Relaxed structures: YTaO4

In YTaO4, every Y atom was replaced by Sc, La or Lu. Each began in the structure of YTaO4, and the atoms and the lattice relaxed within its symmetry.

ScTaO4 (P-4m2), held on the lattice of YTaO4, relaxed in r2SCAN (VASP):
{"group": "P-4m2", "cell": {"a": 3.568, "c": 5.385}, "sites": [["O", "2g", 0, 0.5, 0.3382], ["O", "2g", 0, 0.5, 0.8013], ["Sc", "1a", 0, 0, 0], ["Ta", "1c", 0.5, 0.5, 0.5]]}
